Tetragonal Cs2Pb2Br3I3 from first principles

The starting structure is that of CsPbBr3 (Pm-3m), with half of the Br replaced by I in one ordered arrangement.

PBE: plane-wave DFT (Quantum ESPRESSO), gave the structure
HSE06@PBE: hybrid DFT (GPAW), at the PBE geometry
MACE-MPA-0+D3(BJ): machine-learned potential, relaxed for itself

Computing times, on virtual CPUs of a shared server
Method | k-points | One run
PBE (Quantum ESPRESSO) | 4×4×2 | 2.8 min on 4 CPUs
HSE06@PBE (GPAW) | 2×2×1 | not given
MACE-MPA-0+D3(BJ) | n/a | under 1 s on 1 CPU
One run is the wall time to compute the 10-atom cell from scratch, at fixed geometry with those k-points, plus any analysis of its bands, orbitals and charges, which differs between methods.

A machine-learned potential finds that this structure, once disturbed, distorts and gains at least 27 meV per atom. Spin-orbit coupling is left out of the properties listed below, though the crystal holds I and Pb. The formation energy's elemental references include the Br2 molecule and the I2 molecule.

The crystal is tetragonal (P-4m2). Its primitive cell in extended XYZ format, in Å:
10
Lattice="6.2192 0 0 0 6.2192 0 0 0 12.4273" pbc="T T T"
Br 3.11 0 3.374
Br 0 3.11 9.053
Br 3.11 3.11 6.214
I 0 3.11 3.03
I 3.11 3.11 0
I 3.11 0 9.397
Cs 0 0 0
Cs 0 0 6.214
Pb 3.11 3.11 3.241
Pb 3.11 3.11 9.186

Pb has 3 Br at 2.97 to 3.11 and 3 I at 3.12 to 3.24 Å.

Band gap (eV): PBE gives 1.63, HSE06@PBE gives 2.14
Formation energy (eV/atom): PBE gives −1.253, MACE-MPA-0+D3(BJ) gives −1.407
Volume per atom (Å³): PBE gives 48.07, MACE-MPA-0+D3(BJ) gives 46.20

In PBE the gap is direct; the valence edge is mainly I p, Br p and Pb s; the conduction edge is mainly Pb p.

At 0 K, MACE-MPA-0+D3(BJ) finds a vibration that is very soft or unstable.